Computed properties of PbSiGe2 (Ima2)

This crystal was modelled from SnSiGe2 (P-4m2; itself made from SiGe by substitution) by replacing Sn by Pb, then rearranging the Si and Pb atoms into a pattern of space group C2.

How was it computed?
PBEsol: plane-wave DFT, gave the structure
PET-OMAD-S: machine-learned potential, relaxed for itself
r2SCAN: meta-GGA DFT, at the PBEsol geometry

Computing times, on virtual CPUs of a shared Intel Xeon (Granite Rapids) server
Method | k-points | One run
PBEsol | 5×5×5 | 5.3 min on 2 CPUs
r2SCAN | 5×5×5 | 4.5 min on 2 CPUs
PET-OMAD-S | n/a | under 1 s on 1 CPU
One run is the wall time to compute the 16-atom cell from scratch, at fixed geometry with those k-points, plus any analysis of its bands, orbitals and charges, which differs between methods.

The density of states is a broadened average over interpolated bands, and can be 20% or more from the value at the Fermi level itself.

Where are the atoms?
The crystal is orthorhombic (Ima2). Its primitive cell in extended XYZ format, in Å:
16
Lattice="0.0268 8.3702 -0.0199 -8.3702 -0.0268 0.0199 4.184 4.184 5.9174" pbc="T T T"
Si -6.243 10.427 2.959
Si -8.335 8.335 0
Si -0.007 4.178 5.927
Si 0.006 4.191 -0.009
Pb -2.079 2.087 2.953
Pb 2.097 6.263 2.965
Pb -2.067 6.251 2.959
Pb -4.159 4.159 0
Ge 2.252 8.509 4.415
Ge -2.241 8.368 4.544
Ge 2.103 4.046 4.528
Ge -2.099 4.158 4.65
Ge 0.138 2.081 1.389
Ge -4.325 1.932 1.502
Ge 0.026 6.283 1.267
Ge -4.184 6.425 1.374

What does the calculation predict?
Property | PBEsol | PET-OMAD-S | r2SCAN
Formation energy (eV/atom) | 0.234 | 0.221 | n/a
Volume per atom (Å³) | 26.00 | 26.00 | n/a
Density of states within 0.4 eV of E_F (states/eV per atom) | 0.16 | n/a | 0.11

It has no band gap in PBEsol.

What is known of its stability?
At 0 K, PET-OMAD-S finds a vibration that is very soft or unstable. In PBEsol another ordering, of space group P-4m2, lies 11 meV/atom lower.